Relaxed structures: Rb2PdBr4Cl2

One point defect at a time was put into Rb2PdBr4Cl2: Cl vacancy; Pd-on-Br antisite. The perfect cell has 36 atoms. Its lattice was held, and the atoms relaxed.

Rb2PdBr4Cl2 (I4/mmm), relaxed in r2SCAN:
{"group": "I4/mmm", "cell": {"a": 7.283, "c": 10.368}, "sites": [["Br", "8h", 0.2415, 0.2415, 0], ["Cl", "4e", 0, 0, 0.2255], ["Pd", "2a", 0, 0, 0], ["Rb", "4d", 0, 0.5, 0.25]]}

Rb2PdBr4Cl2 (I4/mmm), relaxed in PBEsol:
{"group": "I4/mmm", "cell": {"a": 7.166, "c": 10.278}, "sites": [["Br", "8h", 0.2435, 0.2435, 0], ["Cl", "4e", 0, 0, 0.2257], ["Pd", "2a", 0, 0, 0], ["Rb", "4d", 0, 0.5, 0.25]]}

Rb2PdBr4Cl2 (I4/mmm), relaxed in r2SCAN+D3(BJ):
{"group": "I4/mmm", "cell": {"a": 7.195, "c": 10.213}, "sites": [["Br", "8h", 0.244, 0.244, 0], ["Cl", "4e", 0, 0, 0.2287], ["Pd", "2a", 0, 0, 0], ["Rb", "4d", 0, 0.5, 0.25]]}

A neutral Cl vacancy in Rb2PdBr4Cl2 (I4/mmm), 36-atom cell, spin-polarized, relaxed in r2SCAN:
{"group": "I4mm", "cell": {"a": 10.3, "c": 20.735}, "sites": [["Br", "8d", 0, 0.2388, 0.9919], ["Br", "8d", 0, 0.2414, 0.5022], ["Br", "8d", 0, 0.2582, 0.7516], ["Br", "8d", 0, 0.2585, 0.2503], ["Cl", "2a", 0, 0, 0.1199], ["Cl", "2a", 0, 0, 0.3889], ["Cl", "2a", 0, 0, 0.6146], ["Cl", "4b", 0, 0.5, 0.1384], ["Cl", "4b", 0, 0.5, 0.3639], ["Pd", "2a", 0, 0, 0.0013], ["Pd", "2a", 0, 0, 0.5022], ["Pd", "4b", 0, 0.5, 0.2513], ["Rb", "8c", 0.2407, 0.2407, 0.3753], ["Rb", "8c", 0.2453, 0.2453, 0.1234]]}

A neutral Cl vacancy in Rb2PdBr4Cl2 (I4/mmm), 36-atom cell, spin-polarized, relaxed in PBEsol:
{"group": "I4mm", "cell": {"a": 10.134, "c": 20.556}, "sites": [["Br", "8d", 0, 0.2405, 0.9924], ["Br", "8d", 0, 0.2434, 0.502], ["Br", "8d", 0, 0.2562, 0.7515], ["Br", "8d", 0, 0.2563, 0.25], ["Cl", "2a", 0, 0, 0.1203], ["Cl", "2a", 0, 0, 0.3887], ["Cl", "2a", 0, 0, 0.6145], ["Cl", "4b", 0, 0.5, 0.1383], ["Cl", "4b", 0, 0.5, 0.364], ["Pd", "2a", 0, 0, 0.002], ["Pd", "2a", 0, 0, 0.5019], ["Pd", "4b", 0, 0.5, 0.2512], ["Rb", "8c", 0.241, 0.241, 0.3752], ["Rb", "8c", 0.246, 0.246, 0.1235]]}

A neutral Cl vacancy in Rb2PdBr4Cl2 (I4/mmm), 36-atom cell, spin-polarized, relaxed in r2SCAN+D3(BJ):
{"group": "I4mm", "cell": {"a": 10.175, "c": 20.425}, "sites": [["Br", "8d", 0, 0.2413, 0.992], ["Br", "8d", 0, 0.2439, 0.5022], ["Br", "8d", 0, 0.2556, 0.7516], ["Br", "8d", 0, 0.256, 0.2501], ["Cl", "2a", 0, 0, 0.1214], ["Cl", "2a", 0, 0, 0.3873], ["Cl", "2a", 0, 0, 0.6161], ["Cl", "4b", 0, 0.5, 0.1367], ["Cl", "4b", 0, 0.5, 0.3654], ["Pd", "2a", 0, 0, 0.0013], ["Pd", "2a", 0, 0, 0.5021], ["Pd", "4b", 0, 0.5, 0.2512], ["Rb", "8c", 0.2414, 0.2414, 0.3752], ["Rb", "8c", 0.2456, 0.2456, 0.1234]]}

A neutral Pd-on-Br antisite in Rb2PdBr4Cl2 (I4/mmm), 36-atom cell, relaxed in r2SCAN:
{"group": "Imm2", "cell": {"a": 10.3, "b": 20.735, "c": 10.3}, "sites": [["Br", "2a", 0, 0, 0.2555], ["Br", "2b", 0, 0.5, 0.2514], ["Br", "2b", 0, 0.5, 0.7707], ["Br", "4c", 0.2385, 0, 0.9918], ["Br", "4c", 0.2387, 0, 0.5322], ["Br", "4d", 0, 0.2386, 0.267], ["Br", "4d", 0, 0.2444, 0.7496], ["Br", "8e", 0.2414, 0.2417, 0.5079], ["Cl", "4d", 0, 0.1117, 0.9887], ["Cl", "4d", 0, 0.1238, 0.5129], ["Cl", "4d", 0, 0.3579, 0.505], ["Cl", "4d", 0, 0.3874, 0.0106], ["Pd", "2a", 0, 0, 0.4937], ["Pd", "2a", 0, 0, 0.9999], ["Pd", "2b", 0, 0.5, 0.0117], ["Pd", "4d", 0, 0.2414, 0.5089], ["Rb", "8e", 0.2351, 0.368, 0.2687], ["Rb", "8e", 0.239, 0.3735, 0.7443]]}

A neutral Pd-on-Br antisite in Rb2PdBr4Cl2 (I4/mmm), 36-atom cell, relaxed in PBEsol:
{"group": "Imm2", "cell": {"a": 10.134, "b": 20.556, "c": 10.134}, "sites": [["Br", "2a", 0, 0, 0.2537], ["Br", "2b", 0, 0.5, 0.2532], ["Br", "2b", 0, 0.5, 0.7684], ["Br", "4c", 0.239, 0, 0.5362], ["Br", "4c", 0.2403, 0, 0.991], ["Br", "4d", 0, 0.2381, 0.2651], ["Br", "4d", 0, 0.2435, 0.7515], ["Br", "8e", 0.2433, 0.241, 0.5078], ["Cl", "4d", 0, 0.1117, 0.9875], ["Cl", "4d", 0, 0.1227, 0.5121], ["Cl", "4d", 0, 0.3574, 0.5056], ["Cl", "4d", 0, 0.3873, 0.0099], ["Pd", "2a", 0, 0, 0.4943], ["Pd", "2a", 0, 0, 0.9985], ["Pd", "2b", 0, 0.5, 0.0113], ["Pd", "4d", 0, 0.2407, 0.5088], ["Rb", "8e", 0.2347, 0.3676, 0.269], ["Rb", "8e", 0.2383, 0.3731, 0.7444]]}

A neutral Pd-on-Br antisite in Rb2PdBr4Cl2 (I4/mmm), 36-atom cell, relaxed in r2SCAN+D3(BJ):
{"group": "Imm2", "cell": {"a": 10.175, "b": 20.425, "c": 10.175}, "sites": [["Br", "2a", 0, 0, 0.2552], ["Br", "2b", 0, 0.5, 0.2535], ["Br", "2b", 0, 0.5, 0.7674], ["Br", "4c", 0.2404, 0, 0.533], ["Br", "4c", 0.2409, 0, 0.9908], ["Br", "4d", 0, 0.2392, 0.265], ["Br", "4d", 0, 0.2467, 0.7525], ["Br", "8e", 0.2439, 0.243, 0.5083], ["Cl", "4d", 0, 0.1133, 0.9868], ["Cl", "4d", 0, 0.124, 0.5154], ["Cl", "4d", 0, 0.3611, 0.5044], ["Cl", "4d", 0, 0.3858, 0.01], ["Pd", "2a", 0, 0, 0.4963], ["Pd", "2a", 0, 0, 0.9973], ["Pd", "2b", 0, 0.5, 0.0113], ["Pd", "4d", 0, 0.2432, 0.5094], ["Rb", "8e", 0.2367, 0.368, 0.2677], ["Rb", "8e", 0.2403, 0.3742, 0.7452]]}
